Relaxed structures from a DFT study of K on Ga's site in GaN (P63mc)

They can include metastable forms and reference structures, such as a clean host or a free molecule. Learned potentials proposed many of the starting structures, and made any amorphous part.

A periodic cell (Ga35KN36, charge +1, net moment 3 μB), relaxed in HSE06:
72
Lattice="9.5516 0 0 4.7758 8.2719 0 0 0 10.3689" pbc="T T T"
Ga 3.253 1.862 0.015
K 9.608 1.867 0.036
Ga 7.913 4.636 0.008
Ga 11.206 4.638 0.017
Ga 6.386 7.29 0.004
N 6.37 1.835 1.948
N 4.778 4.592 1.94
N 9.553 7.348 1.936
N 12.739 7.349 1.948
N 3.179 1.837 1.956
N 7.964 4.586 1.952
N 11.144 4.584 1.957
N 6.367 7.353 1.951
N 9.554 1.835 2.408
Ga 4.78 0.909 2.584
Ga 3.194 3.677 2.596
Ga 6.363 3.672 2.59
Ga 4.774 6.426 2.589
Ga 7.969 6.435 2.585
Ga 11.142 6.436 2.584
Ga 1.674 0.869 2.678
Ga 7.88 0.868 2.664
Ga 9.553 3.765 2.681
N 4.786 0.915 4.525
N 3.199 3.681 4.533
N 6.372 3.681 4.529
N 4.785 6.429 4.529
N 7.974 6.438 4.526
N 11.149 6.438 4.525
N 1.619 0.909 4.604
N 7.952 0.911 4.594
N 9.56 3.699 4.606
Ga 9.558 1.837 5.2
Ga 3.219 1.852 5.179
Ga 6.355 1.852 5.18
Ga 4.786 4.598 5.181
Ga 7.942 4.612 5.179
Ga 11.178 4.614 5.18
Ga 6.377 7.324 5.179
Ga 12.745 7.329 5.181
Ga 9.562 7.355 5.176
N 3.214 1.851 7.11
N 6.355 1.851 7.107
N 4.782 4.594 7.135
N 7.94 4.603 7.112
N 11.173 4.606 7.111
N 6.37 7.323 7.112
N 9.557 7.35 7.128
N 12.745 7.327 7.108
N 9.558 1.834 7.188
Ga 1.641 0.893 7.676
Ga 7.918 0.89 7.733
Ga 9.558 3.72 7.671
Ga 4.788 0.917 7.762
Ga 3.194 3.676 7.76
Ga 6.369 3.672 7.764
Ga 4.777 6.43 7.764
Ga 7.966 6.432 7.761
Ga 11.153 6.437 7.763
N 1.944 0.729 9.584
N 7.687 0.76 9.61
N 9.565 4.069 9.582
N 4.768 0.91 9.715
N 3.19 3.675 9.726
N 6.375 3.668 9.728
N 4.777 6.439 9.728
N 7.972 6.433 9.717
N 11.136 6.422 9.716
Ga 9.561 7.353 10.35
Ga 6.347 1.828 10.36
Ga 4.785 4.598 10.359
Ga 12.718 7.334 10.359

A periodic cell (Ga35KN36, net moment 2 μB), relaxed in HSE06:
72
Lattice="9.5516 0 0 4.7758 8.2719 0 0 0 10.3689" pbc="T T T"
Ga 3.236 1.85 0.026
Ga 6.333 1.843 0.021
Ga 7.932 4.633 0.026
Ga 11.19 4.63 0.028
Ga 6.393 7.311 0.022
Ga 12.725 7.314 0.019
N 4.782 4.594 1.942
N 9.557 7.35 1.942
N 3.186 1.834 1.964
N 6.375 1.834 1.961
N 7.97 4.591 1.964
N 11.146 4.591 1.965
N 6.375 7.354 1.963
N 12.74 7.353 1.96
N 9.556 1.835 2.298
Ga 4.781 0.912 2.593
Ga 3.192 3.675 2.594
Ga 6.372 3.674 2.591
Ga 4.781 6.432 2.591
Ga 7.97 6.434 2.593
Ga 11.145 6.434 2.592
Ga 1.591 0.921 2.654
Ga 7.971 0.92 2.651
Ga 9.558 3.666 2.656
N 4.786 0.914 4.535
N 3.201 3.682 4.537
N 6.374 3.682 4.535
N 4.787 6.43 4.534
N 7.975 6.438 4.535
N 11.149 6.438 4.535
N 1.633 0.904 4.614
N 7.94 0.904 4.612
N 9.563 3.713 4.616
Ga 9.562 1.838 5.149
Ga 3.213 1.847 5.178
Ga 6.359 1.848 5.176
Ga 4.787 4.598 5.181
Ga 7.955 4.61 5.178
Ga 11.17 4.61 5.178
Ga 6.381 7.335 5.178
Ga 12.743 7.335 5.176
Ga 9.562 7.354 5.182
N 3.217 1.855 7.113
N 6.346 1.855 7.111
N 4.782 4.594 7.139
N 7.936 4.607 7.115
N 11.179 4.607 7.115
N 6.371 7.318 7.114
N 12.744 7.318 7.111
N 9.557 7.351 7.137
N 9.556 1.833 7.186
Ga 1.646 0.89 7.689
Ga 7.915 0.888 7.694
Ga 9.558 3.725 7.679
Ga 4.783 0.919 7.774
Ga 3.194 3.676 7.768
Ga 6.37 3.674 7.768
Ga 4.78 6.43 7.768
Ga 7.964 6.432 7.773
Ga 11.152 6.433 7.774
N 1.955 0.721 9.58
N 7.619 0.72 9.582
N 9.563 4.09 9.577
N 4.78 0.914 9.724
N 3.191 3.675 9.732
N 6.382 3.671 9.731
N 4.784 6.443 9.731
N 7.976 6.435 9.724
N 11.143 6.43 9.724
K 9.555 1.842 10.255
Ga 4.787 4.599 10.367
Ga 9.561 7.355 10.36

A periodic cell (Ga35KN36, charge -2), relaxed in HSE06:
72
Lattice="9.5516 0 0 4.7758 8.2719 0 0 0 10.3689" pbc="T T T"
K 9.564 1.847 0.221
N 3.177 1.832 1.938
N 6.384 1.832 1.939
N 4.782 4.594 1.942
N 7.974 4.583 1.942
N 11.141 4.583 1.938
N 9.556 7.349 1.934
N 6.37 7.362 1.942
N 12.744 7.361 1.94
Ga 4.781 0.919 2.562
N 9.556 1.835 2.649
Ga 3.183 3.67 2.567
Ga 6.38 3.669 2.568
Ga 4.781 6.44 2.57
Ga 7.962 6.429 2.563
Ga 11.151 6.429 2.562
Ga 1.635 0.895 2.686
Ga 7.928 0.895 2.683
Ga 9.557 3.717 2.686
N 4.785 0.916 4.516
N 3.198 3.68 4.52
N 6.376 3.678 4.521
N 4.785 6.434 4.523
N 7.971 6.436 4.516
N 11.15 6.436 4.516
N 1.686 0.875 4.627
N 7.887 0.874 4.625
N 9.563 3.773 4.627
Ga 9.561 1.839 5.007
Ga 3.224 1.847 5.197
Ga 6.347 1.844 5.197
Ga 4.787 4.598 5.172
Ga 7.95 4.619 5.197
Ga 11.174 4.619 5.197
Ga 6.387 7.327 5.198
Ga 12.734 7.327 5.198
Ga 9.561 7.353 5.173
N 9.555 1.834 7.057
N 3.22 1.859 7.117
N 6.341 1.855 7.117
N 4.782 4.594 7.125
N 7.931 4.607 7.116
N 11.184 4.607 7.116
N 6.37 7.314 7.118
N 9.556 7.349 7.129
N 12.742 7.313 7.118
Ga 1.601 0.916 7.724
Ga 7.959 0.914 7.725
Ga 9.558 3.678 7.723
Ga 4.779 0.919 7.798
Ga 3.192 3.676 7.776
Ga 6.371 3.674 7.775
Ga 4.78 6.431 7.776
Ga 7.962 6.428 7.8
Ga 11.15 6.427 7.799
N 1.86 0.774 9.562
N 7.725 0.78 9.569
N 9.563 3.985 9.558
N 4.786 0.926 9.738
N 3.2 3.681 9.73
N 6.376 3.677 9.729
N 4.784 6.435 9.729
N 7.96 6.431 9.739
N 11.16 6.433 9.739
Ga 3.191 1.814 10.325
Ga 6.382 1.812 10.327
Ga 7.993 4.607 10.327
Ga 11.13 4.608 10.325
Ga 6.397 7.372 10.328
Ga 9.559 7.352 10.333
Ga 12.724 7.373 10.328
Ga 4.788 4.599 10.354

A periodic cell (Ga35KN36, charge -1, net moment 1 μB), relaxed in HSE06:
72
Lattice="9.5516 0 0 4.7758 8.2719 0 0 0 10.3689" pbc="T T T"
Ga 6.308 1.867 0.019
Ga 12.728 7.28 0.018
N 4.795 4.602 1.943
N 9.565 7.355 1.938
N 3.197 1.841 1.95
N 6.389 1.839 1.959
N 7.981 4.594 1.956
N 11.157 4.597 1.951
N 6.382 7.365 1.954
N 12.75 7.365 1.959
N 9.565 1.84 2.391
Ga 4.783 0.917 2.58
Ga 3.197 3.679 2.576
Ga 6.39 3.686 2.584
Ga 4.799 6.443 2.583
Ga 7.971 6.435 2.577
Ga 11.15 6.432 2.58
Ga 1.614 0.922 2.651
Ga 7.97 0.921 2.673
Ga 9.569 3.686 2.65
N 4.789 0.917 4.528
N 3.208 3.687 4.526
N 6.38 3.684 4.532
N 4.792 6.436 4.531
N 7.978 6.44 4.527
N 11.152 6.44 4.528
N 1.649 0.902 4.612
N 7.931 0.899 4.624
N 9.569 3.728 4.611
Ga 9.57 1.845 5.123
Ga 3.217 1.853 5.182
Ga 6.354 1.851 5.181
Ga 4.792 4.602 5.179
Ga 7.965 4.615 5.188
Ga 11.174 4.611 5.184
Ga 6.391 7.341 5.188
Ga 12.743 7.33 5.182
Ga 9.562 7.355 5.182
N 9.549 1.829 7.148
N 3.215 1.863 7.108
N 6.337 1.855 7.113
N 4.787 4.598 7.134
N 7.941 4.605 7.116
N 11.184 4.601 7.11
N 6.373 7.323 7.115
N 9.556 7.349 7.137
N 12.738 7.311 7.115
Ga 1.635 0.904 7.741
Ga 7.928 0.896 7.652
Ga 9.564 3.711 7.745
Ga 4.765 0.919 7.783
Ga 3.197 3.679 7.778
Ga 6.378 3.681 7.771
Ga 4.789 6.434 7.771
Ga 7.961 6.428 7.797
Ga 11.142 6.415 7.784
N 7.572 0.694 9.552
N 1.899 0.774 9.585
N 9.58 3.994 9.589
N 4.797 0.918 9.729
N 3.217 3.69 9.733
N 6.395 3.68 9.731
N 7.962 6.427 9.737
N 11.156 6.439 9.73
N 4.796 6.455 9.731
Ga 9.549 7.345 10.345
Ga 3.198 1.837 10.355
K 9.443 1.755 10.358
Ga 4.802 4.609 10.361
Ga 8.006 4.619 10.358
Ga 11.149 4.597 10.355
Ga 6.42 7.37 10.357

A periodic cell (Ga35KN36, charge +2, net moment 2 μB), relaxed in HSE06:
72
Lattice="9.5516 0 0 4.7758 8.2719 0 0 0 10.3689" pbc="T T T"
Ga 4.78 4.503 0.044
Ga 7.901 4.755 0.013
Ga 6.237 7.266 0.013
Ga 12.864 7.29 0.021
Ga 9.55 7.388 0.033
Ga 3.423 1.976 0.14
Ga 6.253 1.957 0.122
K 9.898 2.369 0.275
N 7.952 4.598 1.942
N 11.129 4.598 1.928
N 6.336 7.343 1.944
N 12.75 7.337 1.947
N 3.157 1.805 1.973
N 6.38 1.806 1.974
N 4.768 4.524 1.974
N 9.545 7.356 1.963
N 9.543 1.853 2.521
Ga 3.147 3.674 2.639
Ga 6.385 3.669 2.641
Ga 4.768 6.39 2.61
Ga 7.946 6.443 2.595
Ga 11.143 6.441 2.6
Ga 1.576 0.865 2.704
Ga 4.773 0.883 2.662
Ga 7.964 0.872 2.679
Ga 9.534 3.751 2.723
N 4.774 6.392 4.536
N 7.959 6.445 4.527
N 11.142 6.445 4.532
N 1.642 0.873 4.629
N 4.774 0.926 4.585
N 7.906 0.873 4.615
N 3.172 3.652 4.565
N 6.375 3.652 4.567
N 9.55 3.785 4.626
Ga 9.545 1.87 4.995
Ga 3.182 1.823 5.23
Ga 6.37 1.822 5.227
Ga 4.773 4.564 5.188
Ga 7.93 4.634 5.196
Ga 11.169 4.634 5.198
Ga 6.36 7.307 5.179
Ga 9.549 7.345 5.186
Ga 12.741 7.315 5.181
N 9.538 1.941 6.979
N 4.77 4.527 7.141
N 7.907 4.645 7.13
N 11.186 4.644 7.133
N 6.334 7.303 7.106
N 12.764 7.315 7.111
N 9.546 7.356 7.147
N 3.145 1.802 7.214
N 6.392 1.806 7.205
Ga 1.468 0.899 7.578
Ga 8.06 0.908 7.611
Ga 9.545 3.759 7.6
Ga 4.774 0.911 7.759
Ga 3.163 3.657 7.757
Ga 6.379 3.659 7.756
Ga 4.77 6.365 7.767
Ga 7.936 6.472 7.766
Ga 11.161 6.478 7.756
N 0.653 0.459 9.345
N 8.839 0.524 9.406
N 9.553 4.288 9.495
N 4.813 0.955 9.744
N 3.11 3.639 9.737
N 6.439 3.643 9.732
N 4.767 6.206 9.729
N 7.91 6.588 9.73
N 11.199 6.616 9.72
Ga 11.219 4.814 10.367

A periodic cell (Ga35KN36, charge +1, net moment 3 μB), relaxed in DD-RSH-CAM:
72
Lattice="9.5516 0 0 4.7758 8.2719 0 0 0 10.3689" pbc="T T T"
Ga 3.278 1.864 0.021
Ga 7.89 4.639 0.008
Ga 11.217 4.659 0.021
Ga 6.377 7.264 0.007
K 9.7 1.917 0.053
N 6.363 1.831 1.944
N 4.771 4.588 1.938
N 9.547 7.345 1.938
N 12.732 7.345 1.945
N 3.171 1.833 1.958
N 7.958 4.582 1.951
N 11.137 4.58 1.958
N 6.36 7.35 1.95
N 9.548 1.831 2.413
Ga 4.781 0.908 2.584
Ga 3.19 3.675 2.598
Ga 6.355 3.663 2.586
Ga 4.763 6.423 2.587
Ga 7.964 6.431 2.583
Ga 11.141 6.437 2.584
Ga 1.67 0.863 2.685
Ga 7.871 0.864 2.656
Ga 9.546 3.765 2.687
N 4.784 0.913 4.527
N 3.194 3.679 4.535
N 6.368 3.678 4.529
N 4.781 6.427 4.53
N 7.969 6.435 4.525
N 11.147 6.438 4.528
N 1.618 0.907 4.609
N 7.951 0.911 4.589
N 9.557 3.698 4.611
Ga 6.357 1.848 5.183
Ga 9.551 1.832 5.196
Ga 3.22 1.851 5.18
Ga 4.783 4.595 5.179
Ga 7.936 4.61 5.176
Ga 11.175 4.615 5.18
Ga 6.372 7.319 5.176
Ga 12.742 7.334 5.184
Ga 9.558 7.352 5.177
N 3.215 1.848 7.113
N 6.359 1.847 7.111
N 4.779 4.592 7.136
N 7.936 4.602 7.111
N 11.171 4.608 7.114
N 6.367 7.319 7.111
N 9.554 7.348 7.131
N 12.744 7.332 7.112
N 9.56 1.835 7.178
Ga 1.634 0.893 7.643
Ga 9.555 3.715 7.642
Ga 4.793 0.916 7.767
Ga 7.922 0.893 7.77
Ga 3.191 3.676 7.757
Ga 6.365 3.667 7.764
Ga 4.771 6.428 7.764
Ga 7.964 6.43 7.759
Ga 11.154 6.442 7.768
N 1.956 0.714 9.57
N 7.771 0.808 9.638
N 9.559 4.085 9.571
N 4.769 0.912 9.718
N 3.182 3.671 9.728
N 6.367 3.665 9.728
N 4.77 6.433 9.728
N 7.97 6.434 9.719
N 11.139 6.425 9.719
Ga 6.375 1.808 10.344
Ga 9.564 7.355 10.349
Ga 12.715 7.37 10.344
Ga 4.78 4.595 10.355

A periodic cell (Ga35KN36, charge -2), relaxed in DD-RSH-CAM:
72
Lattice="9.5516 0 0 4.7758 8.2719 0 0 0 10.3689" pbc="T T T"
K 9.564 1.846 0.218
N 3.176 1.831 1.939
N 6.384 1.831 1.939
N 4.782 4.593 1.942
N 7.974 4.583 1.942
N 11.14 4.583 1.938
N 9.556 7.349 1.935
N 6.37 7.363 1.943
N 12.744 7.362 1.94
Ga 4.781 0.919 2.561
N 9.556 1.835 2.649
Ga 3.183 3.67 2.566
Ga 6.38 3.669 2.567
Ga 4.781 6.44 2.569
Ga 7.962 6.429 2.562
Ga 11.152 6.429 2.561
Ga 1.634 0.896 2.688
Ga 7.928 0.895 2.686
Ga 9.558 3.717 2.688
N 4.785 0.916 4.516
N 3.198 3.68 4.52
N 6.376 3.678 4.522
N 4.785 6.434 4.524
N 7.971 6.436 4.516
N 11.151 6.436 4.516
N 1.685 0.875 4.629
N 7.887 0.874 4.627
N 9.563 3.772 4.629
Ga 9.561 1.839 5.003
Ga 3.224 1.846 5.197
Ga 6.347 1.844 5.197
Ga 4.787 4.598 5.171
Ga 7.95 4.619 5.197
Ga 11.174 4.619 5.196
Ga 6.387 7.328 5.198
Ga 12.734 7.327 5.198
Ga 9.561 7.353 5.172
N 9.555 1.834 7.055
N 3.22 1.858 7.117
N 6.341 1.855 7.118
N 4.782 4.594 7.125
N 7.931 4.607 7.117
N 11.184 4.607 7.116
N 6.37 7.313 7.119
N 9.556 7.349 7.13
N 12.741 7.313 7.118
Ga 1.602 0.916 7.723
Ga 7.959 0.914 7.724
Ga 9.558 3.679 7.722
Ga 4.779 0.919 7.798
Ga 3.192 3.676 7.776
Ga 6.371 3.674 7.774
Ga 4.78 6.431 7.775
Ga 7.962 6.429 7.8
Ga 11.15 6.427 7.799
N 1.857 0.775 9.562
N 7.728 0.781 9.57
N 9.563 3.982 9.559
N 4.786 0.926 9.739
N 3.199 3.68 9.731
N 6.377 3.677 9.73
N 4.785 6.435 9.73
N 7.96 6.431 9.739
N 11.16 6.433 9.739
Ga 3.191 1.813 10.324
Ga 6.381 1.81 10.325
Ga 7.994 4.608 10.326
Ga 11.13 4.609 10.324
Ga 6.399 7.372 10.327
Ga 9.559 7.352 10.333
Ga 12.722 7.372 10.326
Ga 4.788 4.599 10.354

A periodic cell (Ga35KN36, charge -1, net moment 1 μB), relaxed in DD-RSH-CAM:
72
Lattice="9.5516 0 0 4.7758 8.2719 0 0 0 10.3689" pbc="T T T"
Ga 6.303 1.871 0.022
Ga 12.73 7.272 0.021
N 3.197 1.841 1.949
N 4.795 4.602 1.943
N 11.157 4.597 1.95
N 9.565 7.355 1.939
N 6.391 1.838 1.962
N 7.982 4.594 1.957
N 6.382 7.365 1.955
N 12.751 7.367 1.961
N 9.565 1.84 2.392
Ga 4.783 0.917 2.579
Ga 3.197 3.679 2.574
Ga 6.391 3.686 2.584
Ga 4.8 6.443 2.583
Ga 7.972 6.436 2.576
Ga 11.15 6.432 2.58
Ga 1.614 0.922 2.652
Ga 7.971 0.921 2.679
Ga 9.569 3.686 2.651
N 4.79 0.917 4.528
N 3.208 3.687 4.525
N 6.381 3.684 4.533
N 4.792 6.436 4.532
N 7.979 6.44 4.527
N 11.153 6.441 4.528
N 1.65 0.902 4.612
N 7.93 0.899 4.629
N 9.569 3.729 4.612
Ga 9.571 1.846 5.119
Ga 3.216 1.853 5.181
Ga 6.354 1.851 5.182
Ga 4.792 4.602 5.178
Ga 7.965 4.615 5.188
Ga 11.175 4.611 5.183
Ga 6.391 7.341 5.187
Ga 12.743 7.329 5.183
Ga 9.562 7.355 5.181
N 9.552 1.831 7.146
N 3.214 1.863 7.106
N 6.336 1.854 7.116
N 4.787 4.597 7.135
N 7.941 4.605 7.116
N 11.184 4.6 7.109
N 6.373 7.322 7.114
N 9.556 7.349 7.137
N 12.738 7.31 7.117
Ga 7.931 0.897 7.639
Ga 1.637 0.903 7.741
Ga 9.564 3.712 7.745
Ga 4.762 0.919 7.784
Ga 3.196 3.678 7.777
Ga 6.378 3.682 7.77
Ga 4.79 6.434 7.77
Ga 7.961 6.428 7.798
Ga 11.141 6.413 7.785
N 7.575 0.695 9.55
N 1.889 0.777 9.586
N 9.578 3.987 9.589
N 4.802 0.918 9.73
N 3.216 3.689 9.734
N 6.397 3.682 9.732
N 7.962 6.427 9.738
N 11.158 6.443 9.731
N 4.799 6.454 9.731
Ga 9.548 7.345 10.344
Ga 3.198 1.831 10.351
K 9.435 1.753 10.361
Ga 4.801 4.608 10.36
Ga 8.008 4.621 10.357
Ga 11.146 4.599 10.351
Ga 6.422 7.372 10.355

A periodic cell (Ga35KN36, charge +2, net moment 2 μB), relaxed in DD-RSH-CAM:
72
Lattice="9.5516 0 0 4.7758 8.2719 0 0 0 10.3689" pbc="T T T"
Ga 4.782 4.502 0.045
Ga 7.895 4.759 0.015
Ga 11.228 4.815 0.001
Ga 6.236 7.266 0.015
Ga 12.865 7.288 0.02
Ga 9.551 7.386 0.033
Ga 3.427 1.973 0.141
Ga 6.261 1.954 0.12
K 9.906 2.365 0.272
N 7.951 4.6 1.941
N 11.13 4.598 1.928
N 6.335 7.345 1.947
N 12.751 7.339 1.948
N 3.158 1.805 1.976
N 6.379 1.808 1.977
N 4.768 4.526 1.974
N 9.545 7.356 1.962
N 9.541 1.856 2.55
Ga 3.148 3.674 2.638
Ga 6.385 3.669 2.639
Ga 4.767 6.391 2.61
Ga 7.946 6.445 2.595
Ga 11.143 6.442 2.599
Ga 1.573 0.87 2.709
Ga 4.774 0.883 2.663
Ga 7.966 0.876 2.685
Ga 9.534 3.747 2.722
N 4.774 6.392 4.538
N 7.957 6.446 4.528
N 11.142 6.444 4.532
N 1.643 0.871 4.636
N 4.774 0.928 4.589
N 7.904 0.87 4.622
N 3.172 3.652 4.567
N 6.375 3.651 4.568
N 9.55 3.789 4.627
Ga 9.543 1.871 4.979
Ga 3.181 1.823 5.231
Ga 6.37 1.821 5.227
Ga 4.774 4.564 5.187
Ga 7.93 4.635 5.194
Ga 11.167 4.634 5.196
Ga 6.36 7.307 5.18
Ga 9.549 7.345 5.182
Ga 12.74 7.314 5.18
N 9.536 1.939 6.973
N 4.769 4.525 7.142
N 7.907 4.646 7.13
N 11.184 4.644 7.133
N 6.334 7.302 7.109
N 12.762 7.311 7.111
N 9.546 7.356 7.145
N 3.146 1.801 7.217
N 6.39 1.806 7.207
Ga 1.465 0.899 7.569
Ga 8.06 0.905 7.602
Ga 9.544 3.756 7.585
Ga 4.774 0.909 7.762
Ga 3.162 3.657 7.758
Ga 6.38 3.66 7.755
Ga 4.769 6.364 7.767
Ga 7.937 6.473 7.764
Ga 11.16 6.478 7.754
N 0.649 0.462 9.342
N 8.832 0.525 9.403
N 9.554 4.292 9.491
N 4.818 0.95 9.745
N 3.112 3.64 9.739
N 6.44 3.647 9.732
N 4.769 6.206 9.729
N 7.909 6.588 9.73
N 11.199 6.614 9.719

A periodic cell (Ga35KN36, net moment 2 μB), relaxed in HSE06:
72
Lattice="9.5516 0 0 4.7758 8.2719 0 0 0 10.3689" pbc="T T T"
Ga 6.374 1.817 0.004
Ga 3.271 1.855 0.035
Ga 7.905 4.632 0.029
Ga 11.205 4.657 0.035
Ga 6.378 7.28 0.029
Ga 12.724 7.364 0.004
N 4.772 4.589 1.942
N 9.55 7.347 1.943
N 3.178 1.83 1.966
N 6.364 1.829 1.959
N 7.96 4.587 1.964
N 11.139 4.588 1.966
N 6.365 7.35 1.963
N 12.73 7.347 1.959
N 9.549 1.832 2.307
Ga 4.782 0.908 2.594
Ga 7.959 0.914 2.637
Ga 3.185 3.672 2.595
Ga 6.361 3.663 2.588
Ga 4.765 6.429 2.589
Ga 7.965 6.432 2.591
Ga 11.141 6.437 2.593
Ga 1.585 0.915 2.658
Ga 9.549 3.665 2.657
N 4.785 0.912 4.537
N 3.195 3.679 4.536
N 6.367 3.677 4.535
N 4.779 6.427 4.535
N 7.97 6.436 4.533
N 11.146 6.439 4.537
N 1.63 0.9 4.617
N 7.937 0.902 4.604
N 9.558 3.712 4.617
Ga 9.552 1.834 5.14
Ga 3.215 1.845 5.175
Ga 6.362 1.841 5.185
Ga 4.782 4.595 5.181
Ga 7.944 4.608 5.172
Ga 11.168 4.613 5.175
Ga 6.374 7.327 5.172
Ga 12.738 7.341 5.185
Ga 9.558 7.352 5.183
N 3.217 1.852 7.112
N 6.352 1.851 7.119
N 4.777 4.591 7.14
N 7.932 4.605 7.112
N 11.176 4.609 7.113
N 6.368 7.314 7.111
N 9.554 7.349 7.14
N 12.743 7.325 7.12
N 9.562 1.837 7.176
Ga 1.637 0.891 7.646
Ga 9.555 3.719 7.646
Ga 4.787 0.919 7.777
Ga 7.922 0.892 7.754
Ga 3.188 3.674 7.766
Ga 6.366 3.67 7.771
Ga 4.774 6.428 7.771
Ga 7.962 6.429 7.771
Ga 11.153 6.436 7.777
N 1.987 0.694 9.56
N 7.717 0.776 9.619
N 9.557 4.121 9.562
N 4.778 0.912 9.727
N 3.177 3.668 9.734
N 6.37 3.67 9.732
N 4.776 6.434 9.732
N 7.968 6.433 9.726
N 11.143 6.433 9.726
K 9.691 1.91 10.272
Ga 4.779 4.594 10.365
Ga 9.561 7.354 10.361

A periodic cell (Ga35KN36, net moment 2 μB), relaxed in DD-RSH-CAM:
72
Lattice="9.5516 0 0 4.7758 8.2719 0 0 0 10.3689" pbc="T T T"
Ga 6.372 1.81 0
Ga 3.272 1.858 0.038
Ga 7.899 4.636 0.03
Ga 11.208 4.657 0.038
Ga 6.379 7.274 0.029
Ga 12.716 7.366 -0.001
N 4.773 4.589 1.945
N 9.549 7.346 1.945
N 3.177 1.83 1.968
N 6.364 1.829 1.958
N 7.96 4.587 1.965
N 11.138 4.585 1.969
N 12.73 7.348 1.958
N 6.365 7.35 1.964
N 9.552 1.833 2.301
Ga 4.781 0.908 2.591
Ga 7.961 0.915 2.635
Ga 3.185 3.672 2.596
Ga 6.362 3.662 2.588
Ga 4.765 6.43 2.588
Ga 7.966 6.432 2.592
Ga 11.142 6.437 2.591
Ga 1.585 0.915 2.661
Ga 9.549 3.665 2.661
N 4.785 0.912 4.536
N 3.197 3.68 4.539
N 6.367 3.677 4.536
N 4.78 6.427 4.536
N 7.971 6.436 4.536
N 11.146 6.439 4.536
N 1.631 0.901 4.62
N 7.938 0.903 4.602
N 9.558 3.713 4.62
Ga 9.552 1.833 5.138
Ga 3.216 1.845 5.174
Ga 6.362 1.841 5.183
Ga 4.783 4.596 5.184
Ga 7.944 4.608 5.172
Ga 11.168 4.614 5.175
Ga 6.375 7.327 5.173
Ga 12.738 7.341 5.183
Ga 9.559 7.353 5.183
N 3.218 1.851 7.113
N 6.352 1.852 7.116
N 4.778 4.591 7.144
N 7.932 4.605 7.113
N 11.175 4.609 7.114
N 6.368 7.314 7.113
N 9.555 7.349 7.142
N 12.744 7.325 7.116
N 9.559 1.835 7.175
Ga 1.637 0.892 7.638
Ga 9.555 3.717 7.637
Ga 4.791 0.92 7.778
Ga 7.919 0.891 7.754
Ga 3.189 3.674 7.765
Ga 6.367 3.668 7.772
Ga 4.773 6.429 7.772
Ga 7.962 6.429 7.771
Ga 11.156 6.439 7.779
N 1.981 0.699 9.562
N 7.722 0.78 9.618
N 9.558 4.114 9.563
N 4.771 0.912 9.727
N 3.177 3.668 9.734
N 6.369 3.668 9.735
N 4.773 6.435 9.734
N 7.969 6.433 9.727
N 11.14 6.427 9.727
K 9.689 1.91 10.264
Ga 4.778 4.594 10.366
Ga 9.563 7.355 10.36
